Sr3CoRhO6 (C2/c)

The starting structure is that of Sr3CuRhO6 (C2/c), with Cu replaced by Co.

Method
VASP relaxed the atoms and the lattice in PBE+U, with PBE PAW potentials (O, Co, Sr_sv, Rh_pv), a 520 eV cutoff, Gaussian smearing of 0.05 eV, U = 3.32 eV on Co d and 3×3×4 k-points along the computed cell's own vectors. r2SCAN was run once at that geometry, with no U, from the same starting spins. The spins are collinear and spin–orbit coupling is left out, so no moment has an orbital part. An atom's moment is the part within a sphere round it, so the atoms' moments needn't add up to the cell's. In a test, such moments on V to Ni lay typically 0.2 to 0.4 μB from measured ordered moments.

Computing times, on virtual CPUs of a shared Intel Xeon server
Method | k-points | Work | Runs | Total CPU time
PBE+U (VASP) | 3×3×4 | 1 cell of 22 atoms, relaxed | 28 | 42 h
r2SCAN (VASP) | 3×3×4 | 1 cell of 22 atoms, fixed geometry | 1 | 71 min
A total includes any relaxation, mostly from another method's geometry, and further runs for band edges, spin states, other properties or references, whose cells and meshes can differ.

In a metal, r2SCAN tends to overstate moments. The PBE+U formation energy is against the pure elements, each relaxed by the same method but with no U on Co. It includes the fitted corrections of Wang et al. (2021) that the Materials Project uses: −0.687 eV for each O and −1.638 eV for each Co. In a test on known compounds, such values lay typically 0.05 eV per atom from measured enthalpies, and over 0.18 in one case of ten. It doesn't show whether the crystal is stable against other compounds.

Results
Property | Method and value
Net spin moment of the 22-atom cell | PBE+U gives 4.00 μB, r2SCAN gives 8.00 μB
Formation energy | PBE+U gives −2.358 eV/atom
Volume | PBE+U gives 13.77 Å³ per atom

In PBE+U the state given has antiparallel spins that don't cancel, and no gap or one of under 0.1 eV. Its spins started with sizes of 4 μB on Co and 1 μB on Rh. The crystal was first relaxed from a start with parallel spins, and two other patterns of signs were then tried at that geometry. Both ended with much the same moments as the first. An order that wasn't tried may lie lower. The relaxation kept the symmetry of the atoms and their starting spins. Any distortions of under 0.02 Å were then averaged out. r2SCAN reached another spin state than PBE+U did.

Structure
The crystal is monoclinic (C2/c). Its 22-atom cell in POSCAR format:
Sr3CoRhO6
1.0
4.6503 -4.8281 -0.0491
4.6503 4.8281 -0.0491
-0.2702 0 6.7477
O Co Sr Rh
12 2 6 2
Direct
0.7163 0.4088 0.0443
0.5912 0.2837 0.4557
0.2837 0.5912 0.9557
0.4088 0.7163 0.5443
0.9637 0.7867 0.0936
0.2133 0.0363 0.4064
0.0363 0.2133 0.9064
0.7867 0.9637 0.5936
0.9023 0.5335 0.7159
0.4665 0.0977 0.7841
0.5335 0.9023 0.2159
0.0977 0.4665 0.2841
0.2432 0.7568 0.25
0.7568 0.2432 0.75
0.8843 0.1157 0.25
0.1157 0.8843 0.75
0.2522 0.3859 0.613
0.6141 0.7478 0.887
0.7478 0.6141 0.387
0.3859 0.2522 0.113
0 0.5 0
0.5 0 0.5

Spin moments in μB, in the same order of atoms:
PBE+U: −0.04 −0.04 −0.04 −0.04 0.00 0.00 0.00 0.00 −0.01 −0.01 −0.01 −0.01 2.63 2.63 0.00 0.00 0.00 0.00 0.00 0.00 −0.53 −0.53
r2SCAN: 0.10 0.10 0.10 0.10 0.11 0.11 0.11 0.11 0.10 0.10 0.10 0.10 2.76 2.76 0.00 0.00 0.00 0.00 0.00 0.00 0.54 0.54